Relaxed structures: H2SeO4

In H2SeO4, every Se atom was replaced by S or Te. Each began in the structure of H2SeO4, and the atoms and the lattice relaxed within its symmetry.

H2SO4 (P212121), relaxed in r2SCAN+D3(BJ) (VASP):
{"group": "P2_12_12_1", "cell": {"a": 4.366, "b": 7.798, "c": 8.157}, "sites": [["H", "4a", 0.1794, 0.2723, 0.293], ["H", "4a", 0.2363, 0.9574, 0.5093], ["O", "4a", 0.0337, 0.6146, 0.243], ["O", "4a", 0.0591, 0.9829, 0.9924], ["O", "4a", 0.075, 0.371, 0.9554], ["O", "4a", 0.1735, 0.6366, 0.8315], ["S", "4a", 0.1809, 0.5337, 0.3801]]}

H2SO4 (P212121), relaxed in rev-vdW-DF2 (VASP):
{"group": "P2_12_12_1", "cell": {"a": 4.409, "b": 7.882, "c": 8.31}, "sites": [["H", "4a", 0.1769, 0.2718, 0.2927], ["H", "4a", 0.2358, 0.958, 0.5135], ["O", "4a", 0.0343, 0.6134, 0.2417], ["O", "4a", 0.0586, 0.9829, 0.995], ["O", "4a", 0.0741, 0.3721, 0.9522], ["O", "4a", 0.1735, 0.6376, 0.8302], ["S", "4a", 0.1812, 0.5331, 0.3778]]}

H2TeO4 (P212121), relaxed in r2SCAN+D3(BJ) (VASP):
{"group": "P2_12_12_1", "cell": {"a": 4.646, "b": 7.692, "c": 8.58}, "sites": [["H", "4a", 0.2148, 0.9622, 0.8979], ["H", "4a", 0.2474, 0.3136, 0.3088], ["O", "4a", 0.0185, 0.3005, 0.9686], ["O", "4a", 0.0403, 0.1537, 0.2717], ["O", "4a", 0.0488, 0.9295, 0.9634], ["O", "4a", 0.1309, 0.582, 0.8337], ["Te", "4a", 0.1278, 0.5951, 0.4101]]}

H2TeO4 (P212121), relaxed in rev-vdW-DF2 (VASP):
{"group": "P2_12_12_1", "cell": {"a": 4.665, "b": 7.809, "c": 8.711}, "sites": [["H", "4a", 0.2166, 0.9622, 0.9005], ["H", "4a", 0.2453, 0.3149, 0.3061], ["O", "4a", 0.0111, 0.303, 0.9683], ["O", "4a", 0.0402, 0.1559, 0.2731], ["O", "4a", 0.0496, 0.9277, 0.9653], ["O", "4a", 0.1293, 0.5815, 0.8308], ["Te", "4a", 0.1275, 0.5952, 0.4086]]}

H2TeO4 (P212121), held on the lattice of H2SeO4, relaxed in r2SCAN+D3(BJ) (VASP):
{"group": "P2_12_12_1", "cell": {"a": 4.568, "b": 8.074, "c": 8.224}, "sites": [["H", "4a", 0.2371, 0.9625, 0.9012], ["H", "4a", 0.2453, 0.3222, 0.3234], ["O", "4a", 0.0121, 0.3007, 0.9674], ["O", "4a", 0.0305, 0.1599, 0.2836], ["O", "4a", 0.0602, 0.9397, 0.9666], ["O", "4a", 0.1333, 0.5753, 0.8332], ["Te", "4a", 0.1272, 0.5998, 0.4081]]}

H2TeO4 (P212121), held on the lattice of H2SeO4, relaxed in rev-vdW-DF2 (VASP):
{"group": "P2_12_12_1", "cell": {"a": 4.618, "b": 8.184, "c": 8.36}, "sites": [["H", "4a", 0.2365, 0.9616, 0.9027], ["H", "4a", 0.2413, 0.324, 0.3192], ["O", "4a", 0.0105, 0.3016, 0.9659], ["O", "4a", 0.0338, 0.1622, 0.2842], ["O", "4a", 0.0622, 0.9369, 0.9697], ["O", "4a", 0.1356, 0.5737, 0.829], ["Te", "4a", 0.1239, 0.6002, 0.4067]]}
